Relaxed structures: Ni4ZnO8

In Ni4ZnO8, every Ni atom was replaced by Pd or Pt. Each began in the structure of Ni4ZnO8, and the atoms and the lattice relaxed within its symmetry.

Ni4ZnO8 (R-3m), spin-polarized, relaxed in PBEsol (VASP):
{"group": "R-3m", "cell": {"a": 5.642, "c": 14.678}, "sites": [["Ni", "3b", 0, 0, 0.5], ["Ni", "9d", 0, 0.5, 0.5], ["O", "6c", 0, 0, 0.2308], ["O", "18h", 0.0192, 0.5096, 0.7656], ["Zn", "3a", 0, 0, 0]]}

Pd4ZnO8 (R-3m), relaxed in PBEsol (VASP):
{"group": "R-3m", "cell": {"a": 6.132, "c": 14.828}, "sites": [["O", "6c", 0, 0, 0.2326], ["O", "18h", 0.0293, 0.5147, 0.7613], ["Pd", "3b", 0, 0, 0.5], ["Pd", "9d", 0, 0.5, 0.5], ["Zn", "3a", 0, 0, 0]]}

Pt4ZnO8 (R-3m), unstable to distortion according to a learned potential, relaxed in PBEsol (VASP):
{"group": "R-3m", "cell": {"a": 6.277, "c": 14.846}, "sites": [["O", "6c", 0, 0, 0.2302], ["O", "18h", 0.0305, 0.5152, 0.7627], ["Pt", "3b", 0, 0, 0.5], ["Pt", "9d", 0, 0.5, 0.5], ["Zn", "3a", 0, 0, 0]]}

Pt4ZnO8 (R-3m), held on the lattice of Ni4ZnO8, relaxed in r2SCAN (VASP):
{"group": "R-3m", "cell": {"a": 5.654, "c": 14.778}, "sites": [["O", "6c", 0, 0, 0.2459], ["O", "18h", 0.014, 0.507, 0.7497], ["Pt", "3b", 0, 0, 0.5], ["Pt", "9d", 0, 0.5, 0.5], ["Zn", "3a", 0, 0, 0]]}

Pt4ZnO8 (R-3m), held on the lattice of Ni4ZnO8, relaxed in PBEsol (VASP):
{"group": "R-3m", "cell": {"a": 5.642, "c": 14.678}, "sites": [["O", "6c", 0, 0, 0.2464], ["O", "18h", 0.012, 0.506, 0.7495], ["Pt", "3b", 0, 0, 0.5], ["Pt", "9d", 0, 0.5, 0.5], ["Zn", "3a", 0, 0, 0]]}
